Computed properties of AlIn2NP2 (Pm)

This crystal was built from In3NP2 (Pm; itself made from InP by substitution) by replacing 33.3% of the In by Al in an ordered pattern.

Method
The geometry is from r2SCAN (VASP, 520 eV cutoff) under symmetry constraints. Single-point runs followed with the hybrid PBE0 (VASP). Values from PBEsol (Quantum ESPRESSO) and the machine-learned potential MACE-MPA-0 follow a separate relaxation.

Computing times, on virtual CPUs of a shared Intel Xeon server
Method | k-points | One run
r2SCAN (VASP) | 4×6×3 | not given
r2SCAN (GPAW) | 4×6×3 | 21 min on 8 CPUs
PBEsol (Quantum ESPRESSO) | 4×6×3 | not given
TPSS (VASP) | 4×6×3 | not given
PBE0 (VASP) | 2×3×2 | not given
MACE-MPA-0 | n/a | under 1 s on 1 CPU
One run is the wall time to compute the 12-atom cell from scratch, at fixed geometry with those k-points, plus any analysis of its bands, orbitals and charges, which differs between methods.

The formation energy's elemental references include orthorhombic P.

Structure
The crystal is monoclinic (Pm). Its primitive cell in extended XYZ format, in Å:
12
Lattice="6.684 0 -0.0209 0 3.8123 0 -0.1566 0 9.3253" pbc="T T T"
N 2.157 0 8.566
N 3.409 1.906 2.277
P 6.575 0 2.395
P 4.038 0 5.173
P 1.191 1.906 5.727
P 5.372 1.906 8.427
In 0.06 0 9.247
In 3.214 1.906 0.063
In 1.358 1.906 3.2
In 5.411 1.906 5.931
Al 4.144 0 2.812
Al 2.157 0 6.671

Properties
Property | r2SCAN | PBE0 | PBEsol | MACE-MPA-0
Band gap (eV) | 0.06 | 1.18 | 0.00 | n/a
Formation energy (eV/atom) | −0.359 | n/a | −0.230 | −0.232
Volume per atom (Å³) | 19.80 | n/a | 19.62 | 19.99
Bulk modulus (GPa) | n/a | n/a | n/a | 79

The r2SCAN gap is so narrow that the bands may be crossed or inverted.

Stability
At 0 K, MACE-MPA-0 finds no imaginary vibration in a supercell of 48 atoms. Its r2SCAN energy of mixing from In3NP2 and Al3NP2 in the Pm structure is +36 meV/atom.